Relaxed structures: SiGe

The crystal structure of SiGe was changed from zinc blende to NiAs type, Pmma, P-3m1 or P-6m2. The composition was held, and the atoms and the lattice relaxed within each structure's symmetry.

SiGe (F-43m), relaxed in vdW-DF-cx (SIESTA):
{"group": "F-43m", "cell": {"a": 5.596}, "sites": [["Ge", "4a", 0, 0, 0], ["Si", "4c", 0.25, 0.25, 0.25]]}

SiGe (P63/mmc), unstable to distortion according to a learned potential, relaxed in MS2 (GPAW):
{"group": "P6_3/mmc", "cell": {"a": 3.715, "c": 5.866}, "sites": [["Ge", "2c", "1/3", "2/3", 0.25], ["Si", "2a", 0, 0, 0]]}

SiGe (P63/mmc), unstable to distortion according to a learned potential, relaxed in vdW-DF-cx (SIESTA):
{"group": "P6_3/mmc", "cell": {"a": 3.775, "c": 5.938}, "sites": [["Ge", "2c", "1/3", "2/3", 0.25], ["Si", "2a", 0, 0, 0]]}

SiGe (Pmma), relaxed in vdW-DF-cx (SIESTA):
{"group": "Pmma", "cell": {"a": 3.959, "b": 3.966, "c": 5.593}, "sites": [["Ge", "2e", 0.25, 0, 0.1313], ["Si", "2f", 0.25, 0.5, 0.3807]]}

SiGe (P-3m1), relaxed in MS2 (GPAW):
{"group": "P-3m1", "cell": {"a": 3.907, "c": 6.457}, "sites": [["Ge", "2d", "1/3", "2/3", 0.068], ["Si", "2d", "1/3", "2/3", 0.4421]]}

SiGe (P-3m1), relaxed in vdW-DF-cx (SIESTA):
{"group": "P-3m1", "cell": {"a": 3.945, "c": 6.524}, "sites": [["Ge", "2d", "1/3", "2/3", 0.0685], ["Si", "2d", "1/3", "2/3", 0.4421]]}

SiGe (P-6m2), relaxed in MS2 (GPAW):
{"group": "P-6m2", "cell": {"a": 3.913, "c": 6.446}, "sites": [["Ge", "2i", "2/3", "1/3", 0.1912], ["Si", "2g", 0, 0, 0.3169]]}

SiGe (P-6m2), relaxed in vdW-DF-cx (SIESTA):
{"group": "P-6m2", "cell": {"a": 3.944, "c": 6.511}, "sites": [["Ge", "2i", "2/3", "1/3", 0.1911], ["Si", "2g", 0, 0, 0.317]]}
